Computed properties of Hf3Se5Te (Cm)

The starting structure is that of HfSe2 (P-3m1), with 1/6 of the Se replaced by Te in one ordered arrangement.

Method
GPAW relaxed the cell in PBE+D3(BJ), with GPAW's PBE PAW data sets, plane waves to 450 eV, Gaussian smearing of 0.1 eV, D3(BJ) dispersion.

Computing times, on virtual CPUs of a shared server
Method | k-points | One run
PBE+D3(BJ) (GPAW) | 9×9×4 | 2.5 min on 8 CPUs
One run is the wall time to compute the 9-atom cell from scratch, at fixed geometry with those k-points, plus any analysis of its bands, orbitals and charges, which differs between methods.

The density of states is a broadened average over interpolated bands, and can be 20% or more from the value at the Fermi level itself. The orbitals' densities at the program's own Fermi level add up to more than the PBE+D3(BJ) density of states. Two such values in three are over 10% too low, and some by half.

Structure
The crystal is monoclinic (Cm). Its primitive cell in JSON:
{"lattice_angstrom": [[0.0, -3.7404, 0.0], [-7.0026, 1.8702, -0.0765], [2.5889, 0.0, -8.5944]], "species": ["Se", "Se", "Se", "Se", "Se", "Te", "Hf", "Hf", "Hf"], "fractional": [[0.1371, 0.2742, 0.5301], [0.5289, 0.0578, 0.8057], [0.4687, 0.9374, 0.1947], [0.8027, 0.6054, 0.8674], [0.1945, 0.389, 0.1367], [0.8743, 0.7487, 0.4593], [0.0001, 0.0002, 0.0], [0.331, 0.6619, 0.6746], [0.6627, 0.3254, 0.3314]]}

Properties
Property | PBE+D3(BJ)
Formation energy (eV/atom) | −1.243
Volume per atom (Å³) | 25.09
Density of states at E_F (states/eV per atom) | 0.10

It has no band gap in PBE+D3(BJ), and the states at the Fermi level are mainly Hf d and Se p.